Ti3Te4 (R-3)

This crystal was modelled from Mo3Te4 (R-3) by replacing Mo by Ti.

How was it computed?
The geometry is from PBEsol (420 eV cutoff) under symmetry constraints. Values from the machine-learned potential PET-OMat-S, r2SCAN and the hybrid HISS follow a separate relaxation.

Computing times, on virtual CPUs of a shared Intel Xeon server
Method | k-points | One run
PBEsol | 5×5×5 | 99 s on 1 CPU
r2SCAN | 5×5×5 | 48 s on 2 CPUs
HISS | 5×5×5 | 93 s on 12 CPUs
PET-OMat-S | n/a | under 1 s on 1 CPU
One run is the wall time to compute the 14-atom cell from scratch, at fixed geometry with those k-points, plus any analysis of its bands, orbitals and charges, which differs between methods.

HISS is a doubly range-separated hybrid on PBE, with exact exchange only at middle range.

What does the calculation predict?
Property | Method and value
Formation energy (eV/atom) | PBEsol gives −0.653, PET-OMat-S gives −0.683, r2SCAN gives −0.775
Volume per atom (Å³) | PBEsol gives 27.01, PET-OMat-S gives 28.72, r2SCAN gives 28.77, HISS gives 27.87
Bulk modulus (GPa) | PBEsol gives 33, PET-OMat-S gives 29, r2SCAN gives 32
Shear modulus (GPa) | PBEsol gives 10, PET-OMat-S gives 13, r2SCAN gives 9
Debye temperature from elasticity (K) | PBEsol gives 145, PET-OMat-S gives 169, r2SCAN gives 138
Highest TO phonon at Γ (cm⁻¹) | PBEsol gives 281, PET-OMat-S gives 264, r2SCAN gives 287

It has no band gap in PBEsol.

What is known of its stability?
At 0 K, PBEsol finds no imaginary vibration at the zone centre.

Where are the atoms?
Trigonal, R-3 (No. 148, hexagonal axes), with a = 10.453 Å, c = 11.987 Å
Ti 18f (0.0281, 0.1878, 0.4010)
Te 6c (0, 0, 0.2338), 18f (0.0075, 0.3788, 0.2598)